Orthorhombic EuClBr from first principles

The starting structure is Materials Project mp-1212756.

VASP relaxed the atoms and the lattice in PBE+U, with PBE PAW potentials (Cl, Br, Eu), a 520 eV cutoff, Gaussian smearing of 0.05 eV, U = 6 eV on Eu f and 3×5×3 k-points along the computed cell's own vectors. The spins are collinear and spin–orbit coupling is left out, so no moment has an orbital part. An atom's moment is the part within a sphere round it, so the atoms' moments needn't add up to the cell's. In a test, a search of spin orders like the one below ended with antiparallel spins for three in four known antiferromagnets, and with parallel ones for seven in eight ferromagnets.

Computing times, on virtual CPUs of a shared Intel Xeon server
Method | k-points | Work | Runs | Total CPU time
PBE+U (VASP) | 3×5×3 | 1 cell of 12 atoms, relaxed | 7 | 12 h
A total includes any relaxation, mostly from another method's geometry, and further runs for band edges, spin states, other properties or references, whose cells and meshes can differ.

The PBE+U formation energy is against the pure elements, each relaxed by the same method. It includes the fitted corrections of Wang et al. (2021) that the Materials Project uses: −0.614 eV for each Cl and −0.534 eV for each Br. In a test on known compounds, such values lay typically 0.05 eV per atom from measured enthalpies, and over 0.18 in one case of ten. It doesn't show whether the crystal is stable against other compounds.

The crystal is orthorhombic, Pnma (No. 62), with a = 7.918 Å, b = 4.614 Å, c = 9.169 Å. These and the sites are of the conventional cell, and the computed one has 12 atoms.

Element | Site | Position | Spin moment in PBE+U (μB)
Cl | 4c | 0.1435, 3/4, 0.0680 | −0.02
Br | 4c | 0.4728, 1/4, 0.1676 | −0.02
Eu | 4c | 0.2333, 1/4, 0.8782 | 6.74

Property | Method and value
Net spin moment of the 12-atom cell | PBE+U gives 28.00 μB
Formation energy | PBE+U gives −2.662 eV/atom
Volume | PBE+U gives 27.92 Å³ per atom

In PBE+U the state given has parallel spins, and a gap at the computed k-points. Its spins started with sizes of 7 μB on Eu. The crystal was first relaxed from a start with parallel spins, and two other patterns of signs were then tried at that geometry. The first state is the one given. The nearest other had antiparallel spins that cancel, and lay within 1 meV per atom of Eu of it, above or below. So small a difference leaves the true order open. The relaxation kept the symmetry of the atoms and their starting spins. Any distortions of under 0.02 Å were then averaged out.